Relaxed structures from a DFT study of Si on F's site in CaF2 (Fm-3m)

They can include metastable forms and reference structures, such as a clean host or a free molecule. Learned potentials proposed many of the starting structures, and made any amorphous part.

A periodic cell (Ca20F39Si, charge -1, net moment 2 μB), relaxed in DD-RSH-CAM:
60
Lattice="-2.7192 5.4383 8.1575 8.1575 5.4383 2.7192 -8.1575 5.4383 -2.7192" pbc="T T T"
Si -6.168 6.82 -1.303
F -3.018 5.711 -0.301
Ca -2.644 2.653 -0.029
Ca -2.871 8.003 -0.007
Ca -0.105 10.801 0.021
Ca -5.08 5.033 0.231
F 1.358 4.294 1.144
F 1.326 6.818 1.345
F -4.154 9.431 1.304
F 1.273 9.383 1.318
F -1.474 9.49 1.325
F -1.315 4.096 1.363
F 4.097 6.683 1.389
F -1.373 6.864 1.374
F -3.888 3.799 1.557
F -4.253 6.702 1.613
F -7.03 7.048 1.573
Ca 2.679 5.401 2.646
Ca -2.698 5.465 2.714
Ca -5.529 8.203 2.743
Ca -0.018 8.175 2.693
Ca -2.796 10.861 2.679
Ca -0.109 2.792 2.767
F 1.29 4.201 4.034
F 3.997 6.689 4.049
F -1.382 6.828 3.998
F -9.569 9.609 4.049
F -1.361 9.558 3.998
F -1.487 12.282 4.029
F -1.4 4.155 4.101
F -4.087 6.833 4.144
F 1.325 6.845 4.091
F 6.686 6.771 4.082
F -4.139 9.545 4.055
F 1.41 9.502 4.077
F -6.849 9.608 4.087
F -4.124 12.211 4.056
Ca -0.058 11.008 5.33
Ca -2.746 8.201 5.356
Ca -2.756 13.659 5.4
Ca -0.019 5.524 5.456
Ca 2.737 8.077 5.466
Ca -5.52 10.859 5.565
F -1.299 7.019 6.578
F -1.457 9.737 6.604
F 1.42 9.711 6.613
F -4.065 9.456 6.733
F -4.061 12.364 6.655
F -4.033 6.778 6.803
F 1.389 6.923 6.849
F -6.831 9.224 6.77
F 4.058 9.546 6.821
F -1.398 12.332 6.754
F 1.337 12.304 6.885
Ca -0.012 8.56 7.781
Ca -2.877 10.959 8.102
Ca -0.081 13.589 8.131
Ca 2.743 10.916 8.158
F 1.398 9.465 9.37
F 4.035 9.52 9.513

A periodic cell (Ca20F39Si, charge -3), relaxed in DD-RSH-CAM:
60
Lattice="-2.7192 5.4383 8.1575 8.1575 5.4383 2.7192 -8.1575 5.4383 -2.7192" pbc="T T T"
F -4.088 4.102 -1.315
Ca -5.54 5.522 -0.116
Ca -2.453 2.41 -0.016
Ca -2.725 8.092 0.043
Ca -0.16 10.485 0.052
Ca -0.068 5.102 0.301
Si 0.839 1.99 0.743
F 1.511 6.656 1.081
F -4.133 6.85 1.255
F -4.316 4.256 1.406
F -1.47 6.634 1.355
F 4.113 6.803 1.412
F 1.313 9.279 1.392
F -4.112 9.478 1.386
F -1.742 3.848 1.536
F -6.794 6.852 1.51
F -1.348 9.151 1.503
F 0.336 5.106 2.509
Ca -2.801 5.365 2.729
Ca 2.702 5.414 2.733
Ca -2.722 10.763 2.674
Ca -0.032 7.949 2.82
Ca -5.384 8.104 2.807
Ca -0.003 2.963 3.097
F 5.908 5.698 3.171
F -4.211 6.567 3.883
F -1.386 12.239 3.882
F 1.489 6.822 4.023
F 1.27 9.548 3.982
F -1.536 6.734 4.088
F -3.994 9.347 4.148
F -1.37 9.546 4.07
F -9.476 9.686 4.122
F 4.074 6.904 4.215
F -6.729 9.504 4.198
F -3.916 12.026 4.182
F -1.456 4.135 4.312
F 1.484 4.114 4.401
Ca 2.685 8.235 5.324
Ca 0.007 10.913 5.368
Ca -2.72 13.482 5.419
Ca 0.068 5.548 5.492
Ca -5.29 10.749 5.508
Ca -2.415 8.237 5.735
F -0.193 7.822 5.812
F -3.976 6.745 6.435
F -1.039 12.598 6.468
F 1.51 9.673 6.692
F -6.522 12.239 6.719
F 1.733 6.662 6.771
F 4.075 9.328 6.802
F -1.422 10.02 6.765
F -4.097 9.424 6.88
F -3.866 12.098 6.898
F 1.429 12.258 6.917
Ca 0.489 8.129 7.949
Ca 2.755 10.886 8.156
Ca 0.06 13.616 8.161
F 4.027 9.296 9.44
F 1.367 9.56 9.481

A periodic cell (Ca20F39Si, charge -2, net moment 1 μB), relaxed in HSE06:
60
Lattice="-2.7192 5.4383 8.1575 8.1575 5.4383 2.7192 -8.1575 5.4383 -2.7192" pbc="T T T"
Ca -8.084 5.516 -2.598
Si -6.204 7.152 -0.569
F -3.107 5.715 -0.349
Ca -2.652 2.655 -0.04
Ca -5.171 4.873 -0.044
Ca -2.912 8 -0.003
F 1.462 4.423 0.981
F -4.195 9.614 1.213
F -1.321 4.092 1.331
F -1.256 6.834 1.295
F 1.421 6.937 1.337
F -1.408 9.502 1.316
F 1.418 9.452 1.274
F -3.964 3.934 1.544
F -3.888 7.101 1.845
F -7.995 7.866 2.414
Ca -5.702 8.249 2.404
Ca 2.678 5.459 2.558
Ca 0.022 8.209 2.638
Ca -2.839 10.775 2.621
Ca -2.666 5.516 2.651
Ca -0.395 2.79 2.924
F 1.171 4.367 3.843
F 4.016 6.822 3.929
F -4.295 11.963 3.895
F -1.255 6.879 3.986
F -4.129 9.308 3.974
F -6.763 9.642 3.976
F -1.346 9.555 3.951
F -1.73 12.175 4.037
F 6.672 6.79 4.114
F 1.353 6.89 4.117
F 1.399 9.517 4.059
F -9.476 9.588 4.118
F -1.564 4.271 4.153
F -3.803 6.454 4.332
Ca -2.718 8.12 5.323
Ca -0.017 10.999 5.27
Ca -0.023 5.5 5.432
Ca -5.427 10.782 5.449
Ca 2.694 8.08 5.484
Ca -2.663 13.681 5.526
F -1.402 9.593 6.527
F -6.735 9.17 6.577
F 1.327 9.605 6.642
F -4.08 12.328 6.568
F -1.38 6.857 6.716
F -4.024 9.453 6.704
F 1.633 12.182 6.74
F -1.41 12.18 6.824
F -4.035 6.803 6.891
F 3.989 9.252 6.894
F 1.313 6.854 6.957
Ca -0.079 8.373 7.929
Ca 0.068 13.492 7.905
Ca -2.846 10.92 8.036
Ca 2.817 10.784 8.165
F 1.487 9.373 9.343
F 1.403 12.082 9.412
F 4.167 9.547 9.593

A periodic cell (Ca20F39Si, charge -3), relaxed in r2SCAN:
60
Lattice="-2.7192 5.4383 8.1575 8.1575 5.4383 2.7192 -8.1575 5.4383 -2.7192" pbc="T T T"
F -4.051 4.07 -1.313
Ca -5.555 5.534 -0.145
Ca -2.525 2.443 -0.006
Ca -2.735 8.103 0.038
Ca -0.176 10.528 0.013
Ca -0.062 5.104 0.308
Si 0.814 1.991 0.752
F 1.479 6.688 1.113
F -4.249 4.185 1.346
F -1.478 6.653 1.339
F -4.132 6.81 1.294
F 4.087 6.804 1.38
F 1.325 9.322 1.382
F -4.107 9.447 1.399
F -6.779 6.849 1.48
F -1.335 9.179 1.506
F -1.705 3.823 1.57
F 0.288 5.164 2.559
Ca -2.8 5.376 2.729
Ca 2.717 5.403 2.739
Ca -2.703 10.774 2.652
Ca -0.002 7.928 2.805
Ca -5.377 8.105 2.818
Ca -0.005 2.956 3.085
F 5.821 5.645 3.075
F -1.392 12.234 3.901
F -4.158 6.636 3.965
F 1.521 6.814 4.044
F 1.307 9.544 3.974
F -1.531 6.735 4.091
F -1.361 9.552 4.07
F -9.479 9.667 4.106
F -3.958 12.078 4.138
F 4.088 6.886 4.214
F -3.976 9.379 4.16
F -6.732 9.508 4.176
F -1.467 4.144 4.315
F 1.506 4.117 4.377
Ca 2.7 8.223 5.358
Ca 0.028 10.898 5.364
Ca -2.722 13.486 5.422
Ca 0.061 5.556 5.471
Ca -5.296 10.758 5.512
Ca -2.424 8.219 5.706
F -0.157 7.875 5.753
F -3.91 6.69 6.495
F -1.083 12.536 6.516
F 1.531 9.694 6.69
F -6.587 12.219 6.745
F 1.692 6.653 6.794
F 4.084 9.378 6.796
F -1.339 9.96 6.84
F -4.077 9.408 6.881
F -3.884 12.078 6.889
F 1.424 12.255 6.892
Ca 0.426 8.164 7.939
Ca 2.757 10.882 8.189
Ca 0.048 13.626 8.153
F 4.005 9.275 9.416
F 1.34 9.547 9.495

A periodic cell (Ca20F39Si, charge +3), relaxed in HSE06:
60
Lattice="-2.7192 5.4383 8.1575 8.1575 5.4383 2.7192 -8.1575 5.4383 -2.7192" pbc="T T T"
F -4.965 6.646 -1.332
Ca -2.617 2.632 -0.066
Ca -5.405 4.706 -0.011
Si -5.427 7.637 -0.004
Ca -2.491 8.428 0.029
F -6.797 6.644 0.262
F -4.497 6.648 1.089
F 1.263 3.835 1.234
F -1.128 1.437 1.291
F -1.447 4.207 1.33
F 1.345 9.409 1.255
F -4.006 3.936 1.423
F 1.298 6.673 1.383
F -1.552 6.892 1.403
F -1.24 9.626 1.366
F -3.953 9.502 1.463
Ca -0.274 2.973 2.718
Ca 2.755 5.402 2.705
Ca -0.055 8.067 2.749
Ca -2.613 10.936 2.72
Ca -2.751 5.449 2.777
Ca -5.398 8.425 2.931
F -4.094 6.884 3.938
F 4.173 6.734 4.005
F -9.484 9.517 4.044
F -1.359 9.521 4.033
F -1.45 4.182 4.121
F 1.426 6.715 4.114
F 1.298 9.408 4.106
F -6.796 9.614 4.15
F -4.012 9.61 4.144
F -3.989 12.235 4.081
F -1.248 12.32 4.064
F 1.255 3.972 4.168
F -1.353 6.803 4.161
Ca -2.702 8.183 5.431
Ca -5.36 10.863 5.434
Ca -0.09 10.867 5.385
Ca -2.733 13.626 5.432
Ca 0 5.48 5.504
Ca 2.783 8.071 5.485
F 1.313 12.329 6.478
F -4.052 6.784 6.694
F -6.689 9.4 6.738
F -1.386 9.603 6.712
F 1.391 9.647 6.667
F -4.046 9.52 6.803
F 4.057 9.528 6.796
F -1.469 12.234 6.78
F -4.311 12.301 6.834
F 1.433 6.87 6.924
F -1.318 6.859 6.97
Ca 0.056 8.401 7.873
Ca -2.697 5.415 8.05
Ca 2.74 10.925 8.046
Ca -0.026 13.507 8.039
Ca -2.803 10.904 8.127
F 1.476 9.445 9.389
F 1.321 12.169 9.397
F 4.146 9.589 9.466

A periodic cell (Ca20F39Si, charge -2, net moment 1 μB), relaxed in DD-RSH-CAM:
60
Lattice="-2.7192 5.4383 8.1575 8.1575 5.4383 2.7192 -8.1575 5.4383 -2.7192" pbc="T T T"
Ca -8.099 5.499 -2.618
Si -6.22 7.147 -0.575
F -3.127 5.725 -0.368
Ca -5.173 4.858 -0.058
Ca -2.646 2.651 -0.036
Ca -2.92 7.992 0.013
F 1.526 4.471 0.927
F -4.2 9.622 1.224
F -1.313 4.099 1.349
F -1.26 6.828 1.289
F 1.416 9.438 1.269
F -1.408 9.506 1.313
F 1.419 6.942 1.353
F -3.961 3.941 1.528
F -3.861 7.136 1.872
F -7.98 7.844 2.4
Ca -5.702 8.258 2.42
Ca 2.679 5.456 2.562
Ca 0.013 8.204 2.637
Ca -2.841 10.779 2.626
Ca -2.668 5.521 2.662
Ca -0.413 2.782 2.944
F 1.173 4.365 3.856
F 4.004 6.827 3.93
F -1.348 9.554 3.946
F -4.302 11.96 3.893
F -1.261 6.874 3.978
F -4.13 9.322 3.991
F 1.406 9.495 4.046
F -6.769 9.637 3.983
F -1.738 12.177 4.049
F 6.645 6.79 4.124
F 1.342 6.888 4.117
F -9.477 9.581 4.111
F -1.567 4.262 4.155
F -3.8 6.449 4.346
Ca -2.72 8.117 5.325
Ca -0.029 10.996 5.276
Ca -0.024 5.5 5.431
Ca 2.699 8.078 5.475
Ca -5.421 10.775 5.452
Ca -2.673 13.681 5.53
F -1.399 9.589 6.511
F -6.729 9.16 6.585
F 1.329 9.61 6.63
F -4.068 12.315 6.577
F -1.373 6.862 6.691
F -4.022 9.453 6.717
F -1.407 12.188 6.824
F 1.618 12.19 6.76
F -4.034 6.8 6.902
F 1.315 6.861 6.925
F 3.983 9.252 6.891
Ca -0.067 8.383 7.908
Ca 0.061 13.495 7.919
Ca -2.836 10.921 8.039
Ca 2.815 10.787 8.165
F 1.508 9.37 9.34
F 1.405 12.077 9.426
F 4.178 9.553 9.581

A periodic cell (Ca20F39Si, charge +2, atomic moments summing to 0.5 μB), relaxed in r2SCAN:
60
Lattice="-2.7192 5.4383 8.1575 8.1575 5.4383 2.7192 -8.1575 5.4383 -2.7192" pbc="T T T"
F -4.118 6.844 -1.303
Si -5.599 7.25 -0.122
Ca -2.617 8.303 -0.053
Ca -2.6 2.614 -0.023
Ca -5.387 4.596 0.01
F -4.438 6.636 1.066
F 1.275 4.093 1.271
F -1.415 4.157 1.343
F -6.797 6.915 1.322
F 1.288 9.426 1.269
F -1.342 9.571 1.34
F -1.56 6.843 1.379
F 1.292 6.789 1.367
F -4.055 9.42 1.389
F -3.966 3.893 1.472
Ca 2.704 5.418 2.704
Ca -0.109 8.085 2.728
Ca -2.684 10.887 2.718
Ca -0.161 2.941 2.756
Ca -2.743 5.422 2.774
Ca -5.49 8.325 2.847
F -4.098 6.86 3.934
F 4.148 6.719 4.042
F 7.05 6.843 4.044
F -1.385 9.524 4.044
F -1.337 12.296 4.035
F 1.305 4.145 4.123
F -1.416 4.162 4.124
F 1.381 6.804 4.089
F 1.26 9.419 4.138
F -9.508 9.518 4.051
F -6.834 9.59 4.127
F -4.073 9.568 4.106
F -4.048 12.219 4.083
F -1.388 6.799 4.154
Ca -2.727 8.192 5.433
Ca -5.397 10.881 5.447
Ca -0.058 10.897 5.399
Ca -2.73 13.609 5.421
Ca -0.014 5.505 5.502
Ca 2.734 8.07 5.516
F -4.052 6.773 6.713
F -6.672 9.377 6.711
F -1.381 9.58 6.73
F 1.383 9.597 6.718
F 1.336 12.27 6.713
F -4.059 9.516 6.811
F 4.05 9.524 6.807
F -1.407 12.235 6.762
F -4.13 12.284 6.798
F 1.363 6.842 6.883
F -1.353 6.857 6.99
Ca 0.033 8.374 8.001
Ca -2.779 10.923 8.13
Ca 2.716 10.93 8.086
Ca -0.029 13.516 8.069
F 1.394 9.558 9.461
F 4.092 9.557 9.461
F 1.328 12.223 9.491
Ca 5.424 10.818 10.791

A periodic cell (Ca20F39Si, charge -1, atomic moments summing to 0.9 μB), relaxed in r2SCAN:
60
Lattice="-2.7192 5.4383 8.1575 8.1575 5.4383 2.7192 -8.1575 5.4383 -2.7192" pbc="T T T"
Si -6.061 6.805 -1.343
F -2.975 5.66 -0.227
Ca -2.66 2.686 -0.024
Ca -2.879 8.012 -0.014
Ca -0.056 10.848 0.012
Ca -5.142 5.062 0.272
F 1.311 4.246 1.188
F 1.312 6.809 1.331
F -4.141 9.466 1.307
F -1.449 9.504 1.322
F -1.32 4.086 1.357
F 4.067 6.714 1.363
F -1.367 6.881 1.39
F 1.31 9.426 1.362
F -6.917 6.927 1.474
F -3.899 3.808 1.58
F -4.225 6.761 1.589
Ca -0.039 2.774 2.711
Ca 2.675 5.401 2.651
Ca -2.693 5.465 2.695
Ca -5.522 8.212 2.741
Ca -0.025 8.18 2.698
Ca -2.779 10.867 2.678
F 4.023 6.71 4.031
F -1.379 6.831 4.033
F -1.376 9.556 4.006
F -1.449 12.291 4.021
F -1.373 4.145 4.09
F 1.31 4.155 4.057
F -4.098 6.836 4.118
F 1.338 6.812 4.076
F 6.745 6.785 4.076
F 1.351 9.464 4.109
F -9.564 9.589 4.057
F -6.863 9.595 4.089
F -4.157 9.566 4.056
F -4.117 12.212 4.064
Ca -0.052 10.999 5.33
Ca -2.768 8.206 5.357
Ca -2.754 13.665 5.396
Ca -0.028 5.505 5.456
Ca 2.736 8.079 5.469
Ca -5.566 10.876 5.582
F -1.361 6.962 6.636
F -1.488 9.734 6.608
F 1.447 9.71 6.615
F -4.084 9.459 6.724
F -1.413 12.315 6.749
F -4.101 12.378 6.651
F -4.053 6.792 6.792
F 1.359 6.906 6.835
F -6.855 9.257 6.774
F 4.066 9.557 6.821
F 1.316 12.296 6.84
Ca -0.026 8.56 7.781
Ca -2.911 10.963 8.089
Ca -0.08 13.591 8.129
Ca 2.74 10.92 8.156
F 1.369 9.487 9.388
F 4.021 9.53 9.527

A periodic cell (Ca20F39Si, charge -3), relaxed in r2SCAN:
60
Lattice="-2.7192 5.4383 8.1575 8.1575 5.4383 2.7192 -8.1575 5.4383 -2.7192" pbc="T T T"
F -4.052 4.063 -1.315
Ca -5.553 5.535 -0.146
Ca -2.54 2.45 0.004
Ca -2.731 8.099 0.034
Ca -0.177 10.534 0.012
Ca -0.068 5.095 0.316
Si 0.831 2.019 0.733
F 1.472 6.686 1.101
F -4.245 4.177 1.342
F -1.483 6.649 1.345
F -4.129 6.807 1.296
F 4.081 6.802 1.385
F 1.326 9.324 1.38
F -4.105 9.443 1.4
F -6.782 6.846 1.481
F -1.336 9.18 1.497
F -1.707 3.816 1.579
F 0.282 5.168 2.568
Ca -2.799 5.369 2.734
Ca 2.71 5.39 2.73
Ca -2.702 10.775 2.653
Ca -0.009 7.934 2.797
Ca -5.379 8.098 2.817
Ca -0.009 2.956 3.089
F 5.828 5.659 3.087
F -1.393 12.23 3.894
F -4.153 6.636 3.966
F 1.517 6.817 4.038
F 1.31 9.543 3.975
F -1.527 6.734 4.098
F -1.359 9.543 4.061
F -9.476 9.682 4.112
F -3.956 12.071 4.145
F 4.074 6.88 4.219
F -3.976 9.376 4.158
F -6.726 9.503 4.179
F -1.47 4.142 4.321
F 1.507 4.116 4.379
Ca 2.697 8.227 5.358
Ca 0.026 10.894 5.361
Ca -2.729 13.486 5.42
Ca 0.059 5.555 5.47
Ca -5.293 10.756 5.513
Ca -2.424 8.219 5.711
F -0.151 7.884 5.761
F -3.915 6.695 6.501
F -1.062 12.56 6.49
F 1.525 9.697 6.695
F -6.576 12.21 6.747
F 1.696 6.645 6.786
F 4.077 9.374 6.796
F -1.381 9.988 6.807
F -4.088 9.405 6.887
F -3.876 12.077 6.895
F 1.431 12.255 6.899
Ca 0.456 8.153 7.948
Ca 2.761 10.884 8.191
Ca 0.045 13.627 8.15
F 4.011 9.279 9.418
F 1.352 9.545 9.498

A periodic cell (Ca20F39Si, charge +3), relaxed in DD-RSH-CAM:
60
Lattice="-2.7192 5.4383 8.1575 8.1575 5.4383 2.7192 -8.1575 5.4383 -2.7192" pbc="T T T"
F -4.98 6.632 -1.305
Ca -2.614 2.639 -0.057
Ca -5.418 4.666 -0.016
Ca -0.076 5.467 -0.024
Si -5.415 7.572 0.007
Ca -2.479 8.445 0.015
F -6.777 6.642 0.244
F -4.532 6.601 1.061
F 1.257 3.876 1.229
F 1.339 9.408 1.243
F -1.123 1.447 1.284
F -1.448 4.214 1.342
F -4.015 3.932 1.427
F 1.292 6.679 1.392
F -1.576 6.904 1.409
F -1.238 9.644 1.356
F -3.933 9.5 1.474
Ca -0.259 2.976 2.721
Ca 2.749 5.405 2.709
Ca -0.064 8.064 2.744
Ca -2.616 10.943 2.727
Ca -2.742 5.443 2.787
Ca -5.404 8.44 2.934
F -4.097 6.883 3.924
F 4.181 6.728 3.998
F -9.489 9.521 4.04
F -1.362 9.52 4.034
F -1.453 4.176 4.111
F 1.424 6.721 4.123
F 1.286 9.402 4.106
F -3.99 12.24 4.078
F -1.235 12.314 4.056
F 1.253 3.989 4.179
F -1.357 6.804 4.161
F -6.788 9.628 4.157
F -4.014 9.609 4.155
Ca -2.703 8.184 5.43
Ca -5.348 10.871 5.425
Ca -0.098 10.865 5.394
Ca -2.727 13.624 5.419
Ca -0.001 5.476 5.499
Ca 2.78 8.067 5.49
F 1.311 12.338 6.481
F -4.055 6.789 6.694
F -6.678 9.404 6.739
F -1.381 9.595 6.705
F 1.383 9.65 6.672
F -4.05 9.524 6.801
F 4.055 9.532 6.788
F -1.465 12.232 6.777
F -4.309 12.298 6.837
F 1.433 6.879 6.934
F -1.316 6.855 6.969
Ca 0.052 8.401 7.884
Ca -2.7 5.422 8.036
Ca 2.75 10.922 8.045
Ca -0.029 13.51 8.038
F 1.487 9.462 9.381
F 1.326 12.165 9.393
F 4.163 9.592 9.464

A periodic cell (Ca20F39Si, charge +4, atomic moments summing to 0.6 μB), relaxed in r2SCAN:
60
Lattice="-2.7192 5.4383 8.1575 8.1575 5.4383 2.7192 -8.1575 5.4383 -2.7192" pbc="T T T"
F -4.155 6.733 -1.321
Ca -2.782 2.731 -0.219
Ca -5.331 5.333 0.061
Ca -2.838 8.162 0.077
Si 0.313 2.721 0.255
F -0.532 1.508 1.224
F -0.556 3.933 1.211
F -3.793 4.082 1.311
F -6.771 6.742 1.272
F 1.333 6.721 1.34
F 1.334 9.597 1.338
F 4.014 4.164 1.4
F -4.12 6.791 1.399
F -4.118 9.542 1.399
F -1.421 9.527 1.447
F 1.499 2.748 1.459
F -1.42 6.798 1.451
Ca -5.465 8.165 2.704
Ca -2.805 5.552 2.824
Ca 2.832 5.56 2.778
Ca 0.011 8.166 2.801
Ca -2.797 10.779 2.823
Ca -0.057 2.73 3.195
F -1.446 4.158 4.036
F 1.39 4.154 3.997
F 4.369 6.811 4.033
F -9.558 9.546 3.96
F -6.848 9.512 4.014
F -4.128 12.217 4.043
F -1.45 12.178 4.037
F -4.15 6.84 4.094
F 1.436 6.829 4.057
F -4.149 9.496 4.093
F 1.434 9.504 4.055
F -1.379 6.831 4.302
F -1.381 9.499 4.3
Ca 2.84 8.171 5.348
Ca 0.064 5.426 5.378
Ca -2.892 8.168 5.379
Ca -5.495 10.859 5.384
Ca 0.066 10.905 5.372
Ca -2.837 13.605 5.363
F 1.375 6.77 6.68
F -6.83 9.499 6.724
F 1.375 9.57 6.681
F -1.404 12.219 6.679
F -4.246 12.342 6.736
F 1.309 12.257 6.731
F -4.079 6.674 6.794
F 4.03 9.554 6.764
F -4.082 9.654 6.789
F -1.439 6.932 7.581
F -1.453 9.388 7.557
Ca -2.866 11.266 8.04
Ca -2.862 15.935 8.04
Ca 0.54 8.172 8.098
Ca 2.668 10.915 8.101
Ca -0.037 13.601 8.084
F 1.332 12.273 9.442
F 3.911 9.425 9.455

A periodic cell (Ca20F39Si, charge +2, atomic moments summing to 0.5 μB), relaxed in r2SCAN:
60
Lattice="-2.7192 5.4383 8.1575 8.1575 5.4383 2.7192 -8.1575 5.4383 -2.7192" pbc="T T T"
F -4.269 6.778 -1.374
Ca -2.821 2.655 -0.149
Ca -2.792 8.133 0.003
Ca -5.339 5.343 0.075
Si 0.136 2.623 0.826
Ca -8.181 8.17 0.752
F -3.876 4.061 1.339
F 1.314 4.103 1.267
F -1.359 6.686 1.342
F 1.355 6.85 1.313
F -1.37 9.474 1.313
F 1.356 9.714 1.332
F -6.706 6.717 1.374
F -4.065 6.784 1.39
F -4.079 9.503 1.363
F -1.043 3.763 1.476
Ca 2.743 5.462 2.709
Ca 0.012 8.161 2.708
Ca -2.735 10.802 2.732
Ca -2.733 5.513 2.791
Ca -5.354 8.162 2.79
F 1.397 6.801 4.04
F 4.148 6.767 4.026
F 6.857 6.816 4.02
F -9.537 9.457 4.025
F 1.435 9.47 4.05
F -4.08 12.199 4.042
F -4.056 6.808 4.121
F -1.33 6.836 4.107
F -6.799 9.523 4.069
F -4.047 9.501 4.145
F -1.328 9.495 4.064
F -1.444 12.144 4.146
F 1.448 4.144 4.161
F -1.452 4.184 4.183
Ca 2.803 8.13 5.378
Ca 0.039 10.8 5.426
Ca -5.457 10.856 5.425
Ca -2.841 13.575 5.426
Ca 0.046 5.516 5.465
Ca -2.687 8.153 5.496
F 1.429 9.518 6.719
F -1.359 12.266 6.729
F -4.108 6.735 6.765
F 1.445 6.813 6.76
F -6.819 9.492 6.77
F -1.3 9.548 6.781
F 4.07 9.519 6.756
F 1.349 12.247 6.751
F -4.175 12.251 6.775
F -1.268 6.722 6.851
F -4.106 9.558 6.879
Ca 0.184 8.197 8.005
Ca -2.698 11.039 8.032
Ca -2.78 16.13 7.993
Ca 2.695 10.873 8.105
Ca -0.008 13.616 8.107
F 1.317 12.211 9.446
F 1.315 9.512 9.489
F 3.987 9.46 9.465

A periodic cell (Ca20F39Si, charge -2, atomic moments summing to 0.4 μB), relaxed in r2SCAN:
60
Lattice="-2.7192 5.4383 8.1575 8.1575 5.4383 2.7192 -8.1575 5.4383 -2.7192" pbc="T T T"
F -4.116 4.063 -1.323
Ca -5.555 5.51 -0.102
Ca -2.78 2.584 0.024
Ca -2.751 8.046 0.027
Ca -0.183 10.65 0.058
Ca -0.093 5.144 0.268
Si 1.041 2.134 0.747
F 1.42 6.734 1.118
F -4.181 4.063 1.314
F -4.139 6.735 1.34
F -4.089 9.436 1.342
F -1.486 6.68 1.352
F 4.065 6.749 1.382
F -1.423 9.284 1.396
F 1.283 9.4 1.375
F -1.644 3.811 1.528
F -6.803 6.82 1.458
F -6.682 9.502 1.634
F 0.267 5.107 2.527
Ca 2.6 5.34 2.691
Ca -2.769 5.362 2.749
Ca -2.777 10.767 2.74
Ca -0.044 7.985 2.752
Ca -5.387 8.091 2.807
Ca -0.067 2.904 3.078
F 6.486 6.463 3.929
F 1.435 6.821 4.011
F -1.362 9.489 4.004
F 1.33 9.533 3.981
F -1.409 12.197 3.977
F -4.074 6.717 4.066
F -1.5 6.714 4.081
F 3.962 6.704 4.098
F -9.506 9.773 4.127
F -4.005 12.159 4.121
F -4.013 9.398 4.169
F -6.748 9.486 4.168
F -1.483 4.115 4.312
Ca 2.71 8.156 5.328
Ca 0.057 5.545 5.42
Ca -0.009 10.882 5.36
Ca -5.315 10.735 5.503
Ca -2.752 13.52 5.465
Ca -2.497 8.181 5.669
F -0.223 7.862 5.821
F -1.101 12.578 6.538
F 1.686 6.599 6.747
F -4.021 6.672 6.713
F 1.533 9.691 6.654
F -1.564 10.033 6.659
F -6.622 12.169 6.745
F 4.06 9.413 6.796
F -4.154 9.375 6.907
F -3.946 12.099 6.879
F 1.428 12.251 6.878
Ca 0.577 8.15 7.903
Ca 0.011 13.637 8.142
Ca 2.762 10.907 8.153
F 4.001 9.359 9.492
F 1.394 9.544 9.491
